Relaxed structures: TiV2NbO8

In TiV2NbO8, every V atom was replaced by Mo, Ta or W. Each began in the structure of TiV2NbO8, and the atoms and the lattice relaxed within its symmetry.

TiMo2NbO8 (Cmm2), held on the lattice of TiV2NbO8, relaxed in PBE (VASP):
{"group": "Cmm2", "cell": {"a": 6.568, "b": 6.617, "c": 5.931}, "sites": [["Mo", "2a", 0, 0, 0.0317], ["Mo", "2b", 0, 0.5, 0.7511], ["Nb", "2a", 0, 0, 0.4874], ["O", "4d", 0.1988, 0.5, 0.4977], ["O", "4d", 0.2143, 0.5, 0.9803], ["O", "4e", 0, 0.2037, 0.7623], ["O", "4e", 0, 0.2215, 0.2655], ["Ti", "2b", 0, 0.5, 0.218]]}
